Computed properties of Al4B3As7 (R3m)

This crystal was built from Ga4B3As7 (R3m; itself made from GaAs by substitution) by replacing Ga by Al.

Structure relaxed by r2SCAN in the program VASP. Relaxed separately: PBEsol (VASP) and the machine-learned potential PET-OMAD-S.

Computing times, on virtual CPUs of a shared Intel Xeon server
Method | k-points | One run
r2SCAN (VASP) | 10×10×10 | 3.8 min on 12 CPUs
PBEsol (VASP) | 10×10×10 | 1.9 min on 8 CPUs
PET-OMAD-S | n/a | under 1 s on 1 CPU
One run is the wall time to compute the 14-atom cell from scratch, at fixed geometry with those k-points, plus any analysis of its bands, orbitals and charges, which differs between methods.

The crystal is trigonal (R3m). Its primitive cell in fractional coordinates:
a, b, c = 3.746, 3.746, 21.981 Å; α, β, γ = 90°, 94.89°, 120°
B 0.1387 0.5693 0.708
B 0.2842 0.1421 0.4264
B 0.4298 0.7149 0.1447
Al 0.0039 0.0019 0.0058
Al 0.5671 0.2835 0.8506
Al 0.7126 0.8563 0.569
Al 0.8582 0.4291 0.2873
As 0.9298 0.9649 0.8948
As 0.492 0.246 0.7381
As 0.0754 0.5377 0.613
As 0.6376 0.8188 0.4564
As 0.2209 0.1105 0.3314
As 0.7832 0.3916 0.1748
As 0.3665 0.6833 0.0498

Al has 4 As at 2.37 to 2.46 Å; B has 4 As at 2.08 to 2.26 Å.

Property | r2SCAN | PBEsol | PET-OMAD-S
Band gap (eV) | 0.77 | 0.44 | n/a
Formation energy (eV/atom) | −0.165 | −0.027 | −0.032
Volume per atom (Å³) | 18.99 | 18.88 | 18.87
Bulk modulus (GPa) | n/a | n/a | 83
Harmonic-mean electron mass (m_e) | 0.133 | 0.123 | n/a
Harmonic-mean hole mass (m_e) | 0.23 | 0.20 | n/a

In r2SCAN the gap is direct; the valence edge is mainly As p; the conduction edge is mainly B s and As s.

At 0 K, PET-OMAD-S finds no imaginary vibration in a supercell of 56 atoms.